Computed properties of GaGeS3 (P-31m)

This crystal was derived from InGeS3 (P-31m) by replacing In by Ga.

Structure relaxed by r2SCAN+D3(BJ) in the program VASP. Relaxed separately: the hybrid HSE06+D3(BJ) (VASP) and rev-vdW-DF2 (VASP).

Computing times, on virtual CPUs of a shared Intel Xeon server
Method | k-points | One run
r2SCAN+D3(BJ) (VASP) | 4×4×4 | 3.5 min on 1 CPU
rev-vdW-DF2 (VASP) | 4×4×4 | 2.5 min on 1 CPU
Hartree-Fock (VASP) | 3×3×2 | 7 min on 6 CPUs
HSE06+D3(BJ) (VASP) | 3×3×3 | 7 min on 16 CPUs
One run is the wall time to compute the 10-atom cell from scratch, at fixed geometry with those k-points, plus any analysis of its bands, orbitals and charges, which differs between methods. Semilocal runs correct the energies, forces and stresses of HSE06+D3(BJ) (VASP) for a coarse k-mesh, and a single run's time leaves them out.

The formation energy's elemental references include the S8 molecule. HSE06+D3(BJ) (VASP): In tests on layered crystals, this functional made a layer's own lattice about 1% too small, and put the layers about 3% too close. The HSE06+D3(BJ) k-mesh is coarse, which can put its gap about 0.05 eV off.

Band gap (eV): r2SCAN+D3(BJ) gives 1.47, HSE06+D3(BJ) gives 2.05, rev-vdW-DF2 gives 0.92
Formation energy (eV/atom): r2SCAN+D3(BJ) gives −0.545, HSE06+D3(BJ) gives −0.574, rev-vdW-DF2 gives −0.497
Volume per atom (Å³): r2SCAN+D3(BJ) gives 20.51, HSE06+D3(BJ) gives 19.65, rev-vdW-DF2 gives 20.80
Bulk modulus (GPa): r2SCAN+D3(BJ) gives 40, rev-vdW-DF2 gives 37
Harmonic-mean electron mass (m_e): r2SCAN+D3(BJ) gives 0.196, rev-vdW-DF2 gives 0.160

In r2SCAN+D3(BJ) the gap is indirect; the valence edge is mainly S p and Ge p; the conduction edge is mainly Ga s, S p and S s. Hartree-Fock typically makes a semiconductor's gap 5.9 eV too wide. Hartree-Fock in the program VASP disagrees on the band gap, giving 8.10 eV.

At 0 K, rev-vdW-DF2 finds no imaginary vibration at the zone centre.

The crystal is trigonal (P-31m). Its primitive cell in fractional coordinates:
a, b, c = 6.064, 6.064, 6.442 Å; α, β, γ = 90°, 90°, 120°
S 0.3595 0 0.2444
S 0.6405 0 0.7556
S 0 0.3595 0.2444
S 0 0.6405 0.7556
S 0.6405 0.6405 0.2444
S 0.3595 0.3595 0.7556
Ge 0 0 0.1794
Ge 0 0 0.8206
Ga 0.3333 0.6667 0
Ga 0.6667 0.3333 0